Relaxed structures: In2Al3Sb5

In In2Al3Sb5, every Al atom was replaced by B or Au. Each began in the structure of In2Al3Sb5, and the atoms and the lattice relaxed within its symmetry.

In2Al3Sb5 (R3m), relaxed in PBEsol:
{"group": "R3m", "cell": {"a": 4.454, "c": 54.573}, "sites": [["Al", "3a", 0, 0, 0.4013], ["Al", "3a", 0, 0, 0.6002], ["Al", "3a", 0, 0, 0.7989], ["In", "3a", 0, 0, 0.0003], ["In", "3a", 0, 0, 0.1991], ["Sb", "3a", 0, 0, 0.1475], ["Sb", "3a", 0, 0, 0.3526], ["Sb", "3a", 0, 0, 0.5515], ["Sb", "3a", 0, 0, 0.75], ["Sb", "3a", 0, 0, 0.9486]]}

In2Al3Sb5 (R3m), relaxed in HISS:
{"group": "R3m", "cell": {"a": 4.445, "c": 54.477}, "sites": [["Al", "3a", 0, 0, 0.4012], ["Al", "3a", 0, 0, 0.6001], ["Al", "3a", 0, 0, 0.7989], ["In", "3a", 0, 0, 0.0003], ["In", "3a", 0, 0, 0.1992], ["Sb", "3a", 0, 0, 0.1476], ["Sb", "3a", 0, 0, 0.3525], ["Sb", "3a", 0, 0, 0.5514], ["Sb", "3a", 0, 0, 0.75], ["Sb", "3a", 0, 0, 0.9487]]}

In2Al3Sb5 (R3m), relaxed in HSE06:
{"group": "R3m", "cell": {"a": 4.466, "c": 54.764}, "sites": [["Al", "3a", 0, 0, 0.2011], ["Al", "3a", 0, 0, 0.3999], ["Al", "3a", 0, 0, 0.5987], ["In", "3a", 0, 0, 0.8009], ["In", "3a", 0, 0, 0.9997], ["Sb", "3a", 0, 0, 0.0513], ["Sb", "3a", 0, 0, 0.25], ["Sb", "3a", 0, 0, 0.4485], ["Sb", "3a", 0, 0, 0.6473], ["Sb", "3a", 0, 0, 0.8525]]}

In2B3Sb5 (R3m), unstable to distortion according to a learned potential, relaxed in PBEsol:
{"group": "R3m", "cell": {"a": 3.553, "c": 63.443}, "sites": [["B", "3a", 0, 0, 0.2094], ["B", "3a", 0, 0, 0.4014], ["B", "3a", 0, 0, 0.5912], ["In", "3a", 0, 0, 0.0074], ["In", "3a", 0, 0, 0.8146], ["Sb", "3a", 0, 0, 0.055], ["Sb", "3a", 0, 0, 0.2448], ["Sb", "3a", 0, 0, 0.4368], ["Sb", "3a", 0, 0, 0.6265], ["Sb", "3a", 0, 0, 0.8628]]}

In2B3Sb5 (R3m), unstable to distortion according to a learned potential, relaxed in r2SCAN:
{"group": "R3m", "cell": {"a": 3.547, "c": 66.673}, "sites": [["B", "3a", 0, 0, 0.4097], ["B", "3a", 0, 0, 0.5986], ["B", "3a", 0, 0, 0.7895], ["In", "3a", 0, 0, 0.1829], ["In", "3a", 0, 0, 0.9904], ["Sb", "3a", 0, 0, 0.1365], ["Sb", "3a", 0, 0, 0.3761], ["Sb", "3a", 0, 0, 0.5651], ["Sb", "3a", 0, 0, 0.7559], ["Sb", "3a", 0, 0, 0.9452]]}

In2B3Sb5 (R3m), unstable to distortion according to a learned potential, relaxed in HSE06:
{"group": "R3m", "cell": {"a": 3.57, "c": 64.191}, "sites": [["B", "3a", 0, 0, 0.4097], ["B", "3a", 0, 0, 0.5982], ["B", "3a", 0, 0, 0.7909], ["In", "3a", 0, 0, 0.1845], ["In", "3a", 0, 0, 0.9915], ["Sb", "3a", 0, 0, 0.1369], ["Sb", "3a", 0, 0, 0.3749], ["Sb", "3a", 0, 0, 0.5633], ["Sb", "3a", 0, 0, 0.7557], ["Sb", "3a", 0, 0, 0.9443]]}

In2Au3Sb5 (R3m), relaxed in HISS:
{"group": "R3m", "cell": {"a": 4.475, "c": 53.335}, "sites": [["Au", "3a", 0, 0, 0.4039], ["Au", "3a", 0, 0, 0.6003], ["Au", "3a", 0, 0, 0.8006], ["In", "3a", 0, 0, 0.0012], ["In", "3a", 0, 0, 0.1974], ["Sb", "3a", 0, 0, 0.1439], ["Sb", "3a", 0, 0, 0.354], ["Sb", "3a", 0, 0, 0.5499], ["Sb", "3a", 0, 0, 0.7506], ["Sb", "3a", 0, 0, 0.9482]]}

In2Au3Sb5 (R3m), relaxed in HSE06:
{"group": "R3m", "cell": {"a": 4.5, "c": 53.477}, "sites": [["Au", "3a", 0, 0, 0.4041], ["Au", "3a", 0, 0, 0.6006], ["Au", "3a", 0, 0, 0.8007], ["In", "3a", 0, 0, 0.0011], ["In", "3a", 0, 0, 0.1972], ["Sb", "3a", 0, 0, 0.1437], ["Sb", "3a", 0, 0, 0.3541], ["Sb", "3a", 0, 0, 0.5501], ["Sb", "3a", 0, 0, 0.7506], ["Sb", "3a", 0, 0, 0.9478]]}
